Crystal record: Mg2La8In (C2/m)

The starting structure is a calculated one from the Alexandria database (agm005862952).

Method
Structure relaxed by r2SCAN in our DFT code. Also run on that structure: the hybrid HSE06 (our DFT code). Relaxed separately: PBEsol (our DFT code) and the machine-learned potential PET-OMat-S.

Computing times, on virtual CPUs of a shared AMD EPYC server
Method | k-points | One run
r2SCAN (our DFT code) | 7×7×5 | 2.7 min on 2 CPUs
r2SCAN (VASP) | 7×7×5 | not given
PBEsol (our DFT code) | 7×7×5 | 2.8 min on 1 CPU
rMS-RPBEl (VASP) | 7×7×5 | not given
r2SCAN+SOC (our DFT code) | 7×7×5 | 1.7 min on 16 CPUs
HSE06 (our DFT code) | 7×7×5 | 3.5 min on 16 CPUs
PET-OMat-S | n/a | under 1 s on 1 CPU
One run is the wall time to compute the 11-atom cell from scratch, at fixed geometry with those k-points, plus any analysis of its bands, orbitals and charges, which differs between methods.

HSE06 tends to make a metal's bands too wide and its moments too large, so a GGA is often nearer to measurement. The density of states is a broadened average over interpolated bands, and can be 20% or more from the value at the Fermi level itself.

Structure
data_Mg2La8In
_symmetry_space_group_name_H-M 'C2/m'
_symmetry_Int_Tables_number 12
_cell_length_a 17.308
_cell_length_b 5.616
_cell_length_c 9.073
_cell_angle_alpha 90
_cell_angle_beta 121.04
_cell_angle_gamma 90
loop_
_atom_site_label
_atom_site_fract_x
_atom_site_fract_y
_atom_site_fract_z
Mg1 0.2706 0 0.3879
In1 0 0 0
La1 0.089 0 0.4429
La2 0.818 0 0.0478
La3 0.6366 0 0.1845
La4 0.4283 0 0.2786

Properties
Property | Method and value
Formation energy (eV/atom) | r2SCAN gives −0.164, PBEsol gives −0.110, PET-OMat-S gives −0.116
Volume per atom (Å³) | r2SCAN gives 34.35, PBEsol gives 32.14, PET-OMat-S gives 34.27
Bulk modulus (GPa) | PBEsol gives 34, PET-OMat-S gives 30
Density of states within 0.4 eV of E_F (states/eV per atom) | r2SCAN gives 1.08, HSE06 gives 0.88, PBEsol gives 1.17
Shear modulus (GPa) | PBEsol gives 15, PET-OMat-S gives 14
Debye temperature from elasticity (K) | PBEsol gives 164, PET-OMat-S gives 163
Highest phonon at Γ (cm⁻¹) | PBEsol gives 210, PET-OMat-S gives 197

It has no band gap in r2SCAN, and the states at the Fermi level are mainly La d. It has none in HSE06 either.

Stability
At 0 K, PBEsol finds no imaginary vibration at the zone centre.